Crystal record: Ta2Mo2CoIrRh2 (Pmmm)

Ta2Mo2CoIrRh2 was built from WMoIrRh (Pmmm) by replacing W by Ta, then making a 1 + 1 superlattice of Ir and Co (100) planes ({100} on the underlying tetragonal axes).

Method
Our DFT code relaxed the cell in r2SCAN, with our DFT code's soft PAW datasets, plane waves to 500 eV, Gaussian smearing of 0.1 eV. A copy was also relaxed with the hybrid HSE06 (our DFT code), PBEsol (our DFT code) and the machine-learned potential PET-OMat-S.

Computing times, on virtual CPUs of a shared AMD EPYC server
Method | k-points | One run
r2SCAN (our DFT code) | 9×9×5 | 74 s on 1 CPU
r2SCAN (VASP) | 9×9×5 | not given
PBEsol (our DFT code) | 9×9×5 | 53 s on 1 CPU
v2-sregTM (VASP) | 9×9×5 | not given
r2SCAN+rVV10 (our DFT code) | 9×9×5 | 52 s on 1 CPU
HSE06 (our DFT code) | 9×9×5 | 62 s on 8 CPUs
HSE12 (our DFT code) | 9×9×5 | 2.6 min on 8 CPUs
PET-OMat-S | n/a | under 1 s on 1 CPU
One run is the wall time to compute the 8-atom cell from scratch, at fixed geometry with those k-points, plus any analysis of its bands, orbitals and charges, which differs between methods.

The properties listed below are for a state with no moment on Co. HSE06 tends to make a metal's bands too wide and its moments too large, so a GGA is often nearer to measurement. The density of states is a broadened average over interpolated bands, and can be 20% or more from the value at the Fermi level itself.

Structure
The crystal is orthorhombic (Pmmm). Its primitive cell in POSCAR format:
Ta2Mo2CoIrRh2
1.0
3.8832 0 0
0 3.9362 0
0 0 7.681
Mo Rh Ta Co Ir
2 2 2 1 1
Direct
0.5 0.5 0.0063
0.5 0.5 0.4937
0.5 0 0.25
0.5 0 0.75
0 0 0.004
0 0 0.496
0 0.5 0.25
0 0.5 0.75

Stability
At 0 K, PBEsol finds no imaginary vibration at the zone centre.

Properties
Property | r2SCAN | HSE06 | PBEsol | PET-OMat-S
Formation energy (eV/atom) | −0.274 | −0.271 | −0.303 | −0.292
Volume per atom (Å³) | 14.68 | 14.52 | 14.46 | 14.95
Bulk modulus (GPa) | n/a | 285 | 282 | 247
Density of states within 0.4 eV of E_F (states/eV per atom) | 0.77 | 0.59 | 0.83 | n/a
Shear modulus (GPa) | n/a | 119 | 119 | 97
Debye temperature from elasticity (K) | n/a | 391 | 391 | 356

It has no band gap in r2SCAN. It has none in HSE06 or HSE12 either.